Crystal record: Bi2In2STe5 (R3m)

This crystal was built from Bi2Sb2STe5 (R3m; itself made from Bi2Te3 by substitution) by replacing Sb by In.

The DFT code relaxed the cell in r2SCAN+rVV10, with the DFT code's soft PAW datasets, plane waves to 500 eV, Gaussian smearing of 0.1 eV. That geometry also served for the hybrid HSE06. A copy was also relaxed with rVV10.

Computing times, on virtual CPUs of a shared AMD EPYC server
Method | k-points | One run
r2SCAN+rVV10 | 8×8×8 | 2.3 min on 2 CPUs
rVV10 | 8×8×8 | 2.3 min on 2 CPUs
r2SCAN+SOC | 8×8×8 | 2 min on 6 CPUs
HISS | 5×5×5 | 49 s on 8 CPUs
HSE06 | 8×8×8 | 1.8 min on 16 CPUs
One run is the wall time to compute the 10-atom cell from scratch, at fixed geometry with those k-points, plus any analysis of its bands, orbitals and charges, which differs between methods.

Spin-orbit coupling is left out of the properties listed below, though the crystal holds Bi and Te. The formation energy's elemental references include the S8 molecule.

Property | r2SCAN+rVV10 | HSE06 | rVV10
Band gap (eV) | 0.29 | 0.49 | 0.03
Formation energy (eV/atom) | −0.336 | n/a | −0.248
Volume per atom (Å³) | 31.70 | n/a | 32.78
Harmonic-mean electron mass (m_e) | n/a | 0.237 | n/a
Harmonic-mean hole mass (m_e) | n/a | 0.44 | n/a
Highest TO phonon at Γ (cm⁻¹) | 213 | n/a | 191

At 0 K, r2SCAN+rVV10 finds no imaginary vibration at the zone centre, though rVV10 finds a vibration that is very soft or unstable.

data_Bi2In2STe5
_symmetry_space_group_name_H-M 'R3m'
_symmetry_Int_Tables_number 160
_cell_length_a 4.269
_cell_length_b 4.269
_cell_length_c 60.267
_cell_angle_alpha 90
_cell_angle_beta 90
_cell_angle_gamma 120
loop_
_atom_site_label
_atom_site_fract_x
_atom_site_fract_y
_atom_site_fract_z
S1 0 0 0.1087
In1 0 0 0.7032
In2 0 0 0.1971
Te1 0 0 0.6067
Te2 0 0 0.0043
Te3 0 0 0.8883
Te4 0 0 0.4982
Te5 0 0 0.3943
Bi1 0 0 0.7964
Bi2 0 0 0.3027

In has 6 Te at 2.87 to 3.14 Å.